Relaxed structures: Ta6O13

Biaxial strain was applied to Ta6O13 in the (001) plane. Positive strain is tensile. The atoms and the rest of the lattice relaxed, so that the only stress is the imposed one.

Ta6O13 (C2/m), unstable to distortion according to a learned potential, relaxed in PBEsol (CP2K):
{"group": "C2/m", "cell": {"a": 12.096, "b": 4.011, "c": 10.472, "beta": 99.89}, "sites": [["O", "2b", 0, 0.5, 0], ["O", "4i", 0.0734, 0.5, 0.4211], ["O", "4i", 0.0978, 0, 0.62], ["O", "4i", 0.1263, 0.5, 0.8068], ["O", "4i", 0.1703, 0, 0.9998], ["O", "4i", 0.1846, 0.5, 0.1929], ["O", "4i", 0.2356, 0, 0.4076], ["Ta", "4i", 0.0945, 0.5, 0.6272], ["Ta", "4i", 0.1539, 0.5, 0.9952], ["Ta", "4i", 0.2271, 0.5, 0.3654]]}

Ta6O13 (C2/m), +0.8% biaxial strain in the (001) plane, relaxed in PBE (VASP):
{"group": "C2/m", "cell": {"a": 12.385, "b": 4.095, "c": 10.594, "beta": 100.19}, "sites": [["O", "2b", 0, 0.5, 0], ["O", "4i", 0.0724, 0.5, 0.4196], ["O", "4i", 0.1001, 0, 0.6196], ["O", "4i", 0.1245, 0.5, 0.8066], ["O", "4i", 0.1727, 0, 0.9995], ["O", "4i", 0.184, 0.5, 0.1931], ["O", "4i", 0.2368, 0, 0.4076], ["Ta", "4i", 0.0947, 0.5, 0.6263], ["Ta", "4i", 0.153, 0.5, 0.9949], ["Ta", "4i", 0.227, 0.5, 0.366]]}

Ta6O13 (C2/m), +0.8% biaxial strain in the (001) plane, relaxed in PBEsol (CP2K):
{"group": "C2/m", "cell": {"a": 12.19, "b": 4.044, "c": 10.437, "beta": 100.06}, "sites": [["O", "2b", 0, 0.5, 0], ["O", "4i", 0.073, 0.5, 0.4202], ["O", "4i", 0.0988, 0, 0.6195], ["O", "4i", 0.1262, 0.5, 0.8068], ["O", "4i", 0.1717, 0, 0], ["O", "4i", 0.1851, 0.5, 0.1934], ["O", "4i", 0.2362, 0, 0.4073], ["Ta", "4i", 0.0946, 0.5, 0.6265], ["Ta", "4i", 0.1536, 0.5, 0.9957], ["Ta", "4i", 0.2278, 0.5, 0.3668]]}

Ta6O13 (C2/m), +1.6% biaxial strain in the (001) plane, relaxed in PBE (VASP):
{"group": "C2/m", "cell": {"a": 12.483, "b": 4.128, "c": 10.558, "beta": 100.33}, "sites": [["O", "2b", 0, 0.5, 0], ["O", "4i", 0.0721, 0.5, 0.4189], ["O", "4i", 0.1011, 0, 0.6191], ["O", "4i", 0.1243, 0.5, 0.8066], ["O", "4i", 0.1743, 0, 0.9998], ["O", "4i", 0.1843, 0.5, 0.1937], ["O", "4i", 0.2376, 0, 0.4074], ["Ta", "4i", 0.0947, 0.5, 0.6255], ["Ta", "4i", 0.1527, 0.5, 0.9955], ["Ta", "4i", 0.2278, 0.5, 0.3675]]}

Ta6O13 (C2/m), +1.6% biaxial strain in the (001) plane, relaxed in PBEsol (CP2K):
{"group": "C2/m", "cell": {"a": 12.287, "b": 4.076, "c": 10.401, "beta": 100.2}, "sites": [["O", "2b", 0, 0.5, 0], ["O", "4i", 0.0726, 0.5, 0.4193], ["O", "4i", 0.0997, 0, 0.6191], ["O", "4i", 0.126, 0.5, 0.8068], ["O", "4i", 0.1735, 0, 0.0002], ["O", "4i", 0.1857, 0.5, 0.1938], ["O", "4i", 0.237, 0, 0.4071], ["Ta", "4i", 0.0945, 0.5, 0.6257], ["Ta", "4i", 0.1533, 0.5, 0.9963], ["Ta", "4i", 0.2287, 0.5, 0.3683]]}

Ta6O13 (C2/m), +2.4% biaxial strain in the (001) plane, relaxed in PBE (VASP):
{"group": "C2/m", "cell": {"a": 12.581, "b": 4.16, "c": 10.522, "beta": 100.49}, "sites": [["O", "2b", 0, 0.5, 0], ["O", "4i", 0.0716, 0.5, 0.4183], ["O", "4i", 0.102, 0, 0.6186], ["O", "4i", 0.1238, 0.5, 0.8066], ["O", "4i", 0.1771, 0, 0.9998], ["O", "4i", 0.1843, 0.5, 0.1941], ["O", "4i", 0.2384, 0, 0.4071], ["Ta", "4i", 0.0946, 0.5, 0.6247], ["Ta", "4i", 0.1522, 0.5, 0.9961], ["Ta", "4i", 0.2287, 0.5, 0.3689]]}

Ta6O13 (C2/m), +2.4% biaxial strain in the (001) plane, relaxed in PBEsol (CP2K):
{"group": "C2/m", "cell": {"a": 12.384, "b": 4.108, "c": 10.365, "beta": 100.36}, "sites": [["O", "2b", 0, 0.5, 0], ["O", "4i", 0.0722, 0.5, 0.4185], ["O", "4i", 0.1005, 0, 0.6186], ["O", "4i", 0.1256, 0.5, 0.8068], ["O", "4i", 0.1753, 0, 0.0003], ["O", "4i", 0.1861, 0.5, 0.1943], ["O", "4i", 0.2378, 0, 0.4066], ["Ta", "4i", 0.0945, 0.5, 0.6249], ["Ta", "4i", 0.153, 0.5, 0.997], ["Ta", "4i", 0.2297, 0.5, 0.3699]]}

Ta6O13 (C2/m), +2.4% biaxial strain in the (001) plane, other dimensions held, relaxed in PBE (VASP):
{"group": "C2/m", "cell": {"a": 12.581, "b": 4.16, "c": 10.639, "beta": 100.27}, "sites": [["O", "2b", 0, 0.5, 0], ["O", "4i", 0.0716, 0.5, 0.4199], ["O", "4i", 0.1031, 0, 0.6195], ["O", "4i", 0.1232, 0.5, 0.8065], ["O", "4i", 0.1768, 0, 0.9993], ["O", "4i", 0.1835, 0.5, 0.1938], ["O", "4i", 0.239, 0, 0.4079], ["Ta", "4i", 0.0949, 0.5, 0.6257], ["Ta", "4i", 0.1521, 0.5, 0.9947], ["Ta", "4i", 0.2271, 0.5, 0.3666]]}

Ta6O13 (C2/m), +2.4% biaxial strain in the (001) plane, other dimensions held, relaxed in PBEsol (CP2K):
{"group": "C2/m", "cell": {"a": 12.384, "b": 4.108, "c": 10.48, "beta": 100.13}, "sites": [["O", "2b", 0, 0.5, 0], ["O", "4i", 0.0722, 0.5, 0.4204], ["O", "4i", 0.1016, 0, 0.6195], ["O", "4i", 0.1252, 0.5, 0.8067], ["O", "4i", 0.1751, 0, 0], ["O", "4i", 0.1851, 0.5, 0.194], ["O", "4i", 0.2383, 0, 0.4076], ["Ta", "4i", 0.0948, 0.5, 0.6259], ["Ta", "4i", 0.153, 0.5, 0.9957], ["Ta", "4i", 0.2281, 0.5, 0.3675]]}
